Cu6SiGe (P21/m)

This crystal was built from Cu3Ge (Pmmn) by making a 2 + 2 superlattice of Ge and Si (100) planes.

Structure relaxed by r2SCAN in the program VASP. Relaxed separately: PBEsol (GPAW) and the machine-learned potential PET-MAD-S 1.6.

Computing times, on virtual CPUs of a shared Intel Xeon server
Method | k-points | One run
r2SCAN (VASP) | 8×7×4 | not given
r2SCAN (GPAW) | 8×7×4 | 8.8 min on 8 CPUs
PBEsol (GPAW) | 8×7×4 | 3.5 min on 8 CPUs
PET-MAD-S 1.6 | n/a | under 1 s on 1 CPU
One run is the wall time to compute the 16-atom cell from scratch, at fixed geometry with those k-points, plus any analysis of its bands, orbitals and charges, which differs between methods.

The density of states is a broadened average over interpolated bands, and can be 20% or more from the value at the Fermi level itself.

The crystal is monoclinic (P21/m). Its primitive cell in fractional coordinates:
a, b, c = 4.491, 5.183, 8.268 Å; α, β, γ = 90°, 90°, 90°
Cu 0.8453 0.5 0.7468
Cu 0.8413 0.5 0.2539
Cu 0.1587 0 0.9961
Cu 0.1547 0 0.5032
Cu 0.335 0.7502 0.7465
Cu 0.3356 0.7468 0.2541
Cu 0.6644 0.7532 0.9959
Cu 0.665 0.7498 0.5035
Cu 0.335 0.2498 0.7465
Cu 0.3356 0.2532 0.2541
Cu 0.6644 0.2468 0.9959
Cu 0.665 0.2502 0.5035
Si 0.818 0 0.7498
Si 0.182 0.5 0.5002
Ge 0.8212 0 0.2494
Ge 0.1788 0.5 0.0006

At 0 K, PET-MAD-S 1.6 finds no imaginary vibration in a supercell of 64 atoms.

Method | Formation energy (eV/atom) | Volume per atom (Å³) | Bulk modulus (GPa) | Density of states within 0.4 eV of E_F (states/eV per atom)
r2SCAN | −0.023 | 12.03 | n/a | 0.27
PBEsol | −0.074 | 12.01 | n/a | 0.28
PET-MAD-S 1.6 | −0.027 | 11.95 | 132 | n/a

It has no band gap in r2SCAN.